Relaxed structures: AgNi2AsO6

In AgNi2AsO6, one Ag atom in 4 was replaced by Zn or Pb. All runs used one cell of 40 atoms, in which the atoms and the lattice relaxed.

AgNi2AsO6 (R3), spin-polarized, relaxed in r2SCAN:
{"group": "R3", "cell": {"a": 4.953, "c": 14.499}, "sites": [["Ag", "3a", 0, 0, 0.0088], ["As", "3a", 0, 0, 0.4834], ["Ni", "3a", 0, 0, 0.2836], ["Ni", "3a", 0, 0, 0.8051], ["O", "9b", 0.0053, 0.3514, 0.2131], ["O", "9b", 0.0168, 0.6034, 0.0698]]}

Zn substituting for Ag in AgNi2AsO6 (R3), 1 in 4, spin-polarized, relaxed in r2SCAN:
{"group": "R3", "cell": {"a": 9.941, "c": 14.173}, "sites": [["Ag", "9b", 0.0006, 0.4945, 0.9954], ["As", "3a", 0, 0, 0.5128], ["As", "9b", 0.1657, 0.8316, 0.8494], ["Ni", "3a", 0, 0, 0.1892], ["Ni", "3a", 0, 0, 0.7123], ["Ni", "9b", 0.0013, 0.4983, 0.7157], ["Ni", "9b", 0.1657, 0.8298, 0.5324], ["O", "9b", 0.0025, 0.3238, 0.7895], ["O", "9b", 0.0027, 0.8421, 0.4503], ["O", "9b", 0.0037, 0.8287, 0.7888], ["O", "9b", 0.0101, 0.695, 0.9303], ["O", "9b", 0.0197, 0.1995, 0.9396], ["O", "9b", 0.0289, 0.1556, 0.5989], ["O", "9b", 0.166, 0.1537, 0.1119], ["O", "9b", 0.1732, 0.0384, 0.2608], ["Zn", "3a", 0, 0, 0.9779]]}

Zn substituting for Ag in AgNi2AsO6 (R3), 1 in 4, spin-polarized, relaxed in PBEsol:
{"group": "R3", "cell": {"a": 9.907, "c": 14.059}, "sites": [["Ag", "9b", 0.0037, 0.4979, 0.9911], ["As", "3a", 0, 0, 0.5161], ["As", "9b", 0.0004, 0.5017, 0.5144], ["Ni", "3a", 0, 0, 0.1918], ["Ni", "3a", 0, 0, 0.7122], ["Ni", "9b", 0.1655, 0.3335, 0.0468], ["Ni", "9b", 0.167, 0.8315, 0.5316], ["O", "9b", 0.0003, 0.3268, 0.7892], ["O", "9b", 0.0062, 0.8395, 0.4527], ["O", "9b", 0.0086, 0.7005, 0.9314], ["O", "9b", 0.0127, 0.1954, 0.9374], ["O", "9b", 0.0301, 0.1574, 0.6017], ["O", "9b", 0.1613, 0.6669, 0.4523], ["O", "9b", 0.164, 0.1554, 0.1115], ["O", "9b", 0.1774, 0.0444, 0.2656], ["Zn", "3a", 0, 0, 0.9842]]}

Zn substituting for Ag in AgNi2AsO6 (R3), 1 in 4, spin-polarized, relaxed in r2SCAN+rVV10:
{"group": "R3", "cell": {"a": 9.917, "c": 14.087}, "sites": [["Ag", "9b", 0.0009, 0.4945, 0.9949], ["As", "3a", 0, 0, 0.5128], ["As", "9b", 0.1655, 0.8317, 0.8491], ["Ni", "3a", 0, 0, 0.1895], ["Ni", "3a", 0, 0, 0.7122], ["Ni", "9b", 0.0007, 0.4986, 0.715], ["Ni", "9b", 0.166, 0.8299, 0.5325], ["O", "9b", 0.0024, 0.3245, 0.7894], ["O", "9b", 0.003, 0.8419, 0.4502], ["O", "9b", 0.0035, 0.8287, 0.7882], ["O", "9b", 0.0099, 0.6955, 0.9307], ["O", "9b", 0.0191, 0.199, 0.9397], ["O", "9b", 0.029, 0.1557, 0.5995], ["O", "9b", 0.1659, 0.1538, 0.1117], ["O", "9b", 0.1736, 0.0392, 0.2617], ["Zn", "3a", 0, 0, 0.9795]]}

Zn substituting for Ag in AgNi2AsO6 (R3), 1 in 4, spin-polarized, relaxed in B3LYP:
{"group": "R3", "cell": {"a": 10.03, "c": 14.485}, "sites": [["Ag", "9b", 0.1623, 0.3346, 0.3309], ["As", "3a", 0, 0, 0.5091], ["As", "9b", 0.1658, 0.8299, 0.8519], ["Ni", "3a", 0, 0, 0.1862], ["Ni", "3a", 0, 0, 0.7143], ["Ni", "9b", 0.0048, 0.4978, 0.7212], ["Ni", "9b", 0.1648, 0.8298, 0.5326], ["O", "9b", 0.0028, 0.3184, 0.7896], ["O", "9b", 0.0028, 0.8443, 0.4477], ["O", "9b", 0.0039, 0.8281, 0.7937], ["O", "9b", 0.0066, 0.6863, 0.9284], ["O", "9b", 0.0243, 0.1546, 0.5956], ["O", "9b", 0.0273, 0.2047, 0.9413], ["O", "9b", 0.1671, 0.1526, 0.1136], ["O", "9b", 0.1694, 0.0342, 0.2558], ["Zn", "3a", 0, 0, 0.9648]]}

Pb substituting for Ag in AgNi2AsO6 (R3), 1 in 4, spin-polarized, relaxed in r2SCAN (doubtful):
{"group": "R3", "cell": {"a": 10.099, "c": 14.159}, "sites": [["Ag", "9b", 0.1662, 0.3347, 0.323], ["As", "3a", 0, 0, 0.5119], ["As", "9b", 0, 0.5035, 0.5142], ["Ni", "3a", 0, 0, 0.207], ["Ni", "3a", 0, 0, 0.7107], ["Ni", "9b", 0.1674, 0.8317, 0.5288], ["Ni", "9b", 0.1688, 0.343, 0.0493], ["O", "9b", 0.0045, 0.8316, 0.7872], ["O", "9b", 0.0059, 0.3244, 0.7895], ["O", "9b", 0.0061, 0.6978, 0.926], ["O", "9b", 0.0084, 0.8474, 0.4482], ["O", "9b", 0.0138, 0.1985, 0.9402], ["O", "9b", 0.0266, 0.1541, 0.5964], ["O", "9b", 0.1711, 0.1619, 0.1127], ["O", "9b", 0.1915, 0.0511, 0.2687], ["Pb", "3a", 0, 0, 0.9996]]}

Pb substituting for Ag in AgNi2AsO6 (R3), 1 in 4, spin-polarized, relaxed in PBEsol (doubtful):
{"group": "R3", "cell": {"a": 10.013, "c": 14.196}, "sites": [["Ag", "9b", 0.1665, 0.832, 0.3226], ["As", "3a", 0, 0, 0.5159], ["As", "9b", 0.1668, 0.8321, 0.8472], ["Ni", "3a", 0, 0, 0.1986], ["Ni", "3a", 0, 0, 0.7112], ["Ni", "9b", 0.0011, 0.5019, 0.1956], ["Ni", "9b", 0.1701, 0.345, 0.0466], ["O", "9b", 0.0015, 0.3275, 0.7866], ["O", "9b", 0.0027, 0.8314, 0.7871], ["O", "9b", 0.0073, 0.8424, 0.4517], ["O", "9b", 0.0074, 0.2081, 0.9361], ["O", "9b", 0.0107, 0.7073, 0.9316], ["O", "9b", 0.0301, 0.1563, 0.5998], ["O", "9b", 0.1649, 0.1621, 0.1163], ["O", "9b", 0.179, 0.0422, 0.2673], ["Pb", "3a", 0, 0, 0.9904]]}

Pb substituting for Ag in AgNi2AsO6 (R3), 1 in 4, spin-polarized, relaxed in r2SCAN+rVV10:
{"group": "R3", "cell": {"a": 10.073, "c": 14.082}, "sites": [["Ag", "9b", 0.1662, 0.3344, 0.3229], ["As", "3a", 0, 0, 0.5118], ["As", "9b", 0.1633, 0.8299, 0.8472], ["Ni", "3a", 0, 0, 0.2069], ["Ni", "3a", 0, 0, 0.7104], ["Ni", "9b", 0.1673, 0.8319, 0.529], ["Ni", "9b", 0.1689, 0.3428, 0.0491], ["O", "9b", 0.0044, 0.8319, 0.7869], ["O", "9b", 0.0056, 0.3247, 0.7891], ["O", "9b", 0.0063, 0.6984, 0.9267], ["O", "9b", 0.0085, 0.8472, 0.4481], ["O", "9b", 0.0133, 0.1988, 0.9404], ["O", "9b", 0.0264, 0.1541, 0.5969], ["O", "9b", 0.1708, 0.1618, 0.1126], ["O", "9b", 0.1909, 0.0506, 0.2689], ["Pb", "3a", 0, 0, 0.9989]]}

Pb substituting for Ag in AgNi2AsO6 (R3), 1 in 4, spin-polarized, relaxed in HSE06:
{"group": "R3", "cell": {"a": 10.093, "c": 14.195}, "sites": [["Ag", "9b", 0.1646, 0.3364, 0.3208], ["As", "3a", 0, 0, 0.5084], ["As", "9b", 0.0015, 0.5063, 0.5163], ["Ni", "3a", 0, 0, 0.2085], ["Ni", "3a", 0, 0, 0.7111], ["Ni", "9b", 0.1666, 0.3422, 0.0519], ["Ni", "9b", 0.169, 0.3385, 0.5278], ["O", "9b", 0.0007, 0.6933, 0.9235], ["O", "9b", 0.0034, 0.83, 0.7881], ["O", "9b", 0.006, 0.3198, 0.7919], ["O", "9b", 0.011, 0.8507, 0.4456], ["O", "9b", 0.0186, 0.1955, 0.9416], ["O", "9b", 0.0239, 0.1534, 0.594], ["O", "9b", 0.1726, 0.6796, 0.7796], ["O", "9b", 0.1918, 0.4713, 0.9356], ["Pb", "3a", 0, 0, 0.0035]]}
